Computed properties of SnGeC8 (R3m)

This crystal was derived from SnGeSi8 (R3m; itself made from Si by substitution) by replacing Si by C.

VASP relaxed the cell in PBE, with PBE PAW potentials (C, Ge_d, Sn_d), a 520 eV cutoff, Gaussian smearing of 0.1 eV. A copy was also relaxed with the machine-learned potential SevenNet-0.

Computing times, on virtual CPUs of a shared server
Method | k-points | One run
PBE (VASP) | 12×12×12 | 2.4 min on 2 CPUs
r2SCAN (VASP) | 12×12×12 | 6.6 min on 2 CPUs
SevenNet-0 | n/a | under 1 s on 1 CPU
One run is the wall time to compute the 10-atom cell from scratch, at fixed geometry with those k-points, plus any analysis of its bands, orbitals and charges, which differs between methods.

An atom moved by 0.9 Å as the cell relaxed, so its bonds may not be those that it was built with. A machine-learned potential finds that this structure, once disturbed, distorts and gains at least 317 meV per atom. The density of states is a broadened average over interpolated bands, and can be 20% or more from the value at the Fermi level itself. The formation energy's elemental references include diamond-cubic C.

The crystal is trigonal (R3m). Its primitive cell in fractional coordinates:
a, b, c = 2.767, 2.767, 13.462 Å; α, β, γ = 95.9°, 90°, 60°
C 0.0334 0.9331 0.8997
C 0.6881 0.6238 0.9357
C 0.4765 0.0471 0.5706
C 0.86 0.28 0.4199
C 0.5133 0.9734 0.4601
C 0.2442 0.5117 0.2675
C 0.8984 0.2032 0.3048
C 0.6498 0.7003 0.0505
Ge 0.2942 0.4116 0.1174
Sn 0.0921 0.8159 0.7239

Property | PBE | SevenNet-0
Formation energy (eV/atom) | 1.104 | 1.020
Volume per atom (Å³) | 8.86 | 8.05
Bulk modulus (GPa) | n/a | 265
Density of states at E_F (states/eV per atom) | 0.13 | n/a

It has no band gap in PBE, and the states at the Fermi level are mainly C p. The tight-binding model GFN1-xTB disagrees on the density of states at E_F, giving 0.39 states/eV per atom.

At 0 K, SevenNet-0 finds no imaginary vibration at the zone centre. In PBE it is unstable against its elements.